Trigonal Bi4P2S3 from first principles

Bi4P2S3 was built from Bi4As2S3 (P-3m1) by replacing As by P.

How was it computed?
The geometry is from HSE06+D3 (VASP, 450 eV cutoff) under symmetry constraints. Values from r2SCAN+D3(BJ) (our DFT code) follow a separate relaxation.

Computing times, on virtual CPUs of a shared AMD EPYC server
Method | k-points | One run
HSE06+D3 (VASP) | 3×3×1 | not given
r2SCAN+D3(BJ) (our DFT code) | 7×7×2 | 24 s on 1 CPU
TM (VASP) | 7×7×2 | not given
r2SCAN+rVV10 (VASP) | 7×7×2 | not given
sX-LDA (VASP) | 4×4×1 | not given
One run is the wall time to compute the 9-atom cell from scratch, at fixed geometry with those k-points, plus any analysis of its bands, orbitals and charges, which differs between methods. Semilocal runs correct the energies, forces and stresses of HSE06+D3 (VASP) and sX-LDA (VASP) for a coarse k-mesh, and a single run's time leaves them out.

Spin-orbit coupling is left out of the properties listed below, though the crystal holds Bi. The formation energy's elemental references include orthorhombic P and the S8 molecule. HSE06+D3 (VASP): In tests on layered crystals, this functional mostly had a layer's own lattice within 1%, but put the layers 2 to 3% too far apart. The HSE06+D3 k-mesh is coarse, which can put its gap about 0.1 eV off.

Where are the atoms?
The crystal is trigonal (P-3m1). Its primitive cell in JSON:
{"lattice_angstrom": [[4.029, 0.0, 0.0], [-2.0145, 3.4892, 0.0], [0.0, 0.0, 16.2747]], "species": ["S", "S", "S", "P", "P", "Bi", "Bi", "Bi", "Bi"], "fractional": [[0.0, 0.0, 0.0], [0.3333, 0.6667, 0.4099], [0.6667, 0.3333, 0.5901], [0.3333, 0.6667, 0.7935], [0.6667, 0.3333, 0.2065], [0.0, 0.0, 0.325], [0.0, 0.0, 0.675], [0.3333, 0.6667, 0.1137], [0.6667, 0.3333, 0.8863]]}

What does the calculation predict?
Property | Method and value
Band gap (eV) | HSE06+D3 gives 1.10, r2SCAN+D3(BJ) gives 0.92
Formation energy (eV/atom) | r2SCAN+D3(BJ) gives −0.222
Volume per atom (Å³) | HSE06+D3 gives 25.42, r2SCAN+D3(BJ) gives 25.39

Local-orbital LDA in the program CP2K disagrees on the band gap, giving 0.25 eV. rVV10 in our DFT code disagrees on the band gap, giving 0.56 eV.

What is known of its stability?
At 0 K, HSE06+D3 finds no imaginary vibration at the zone centre.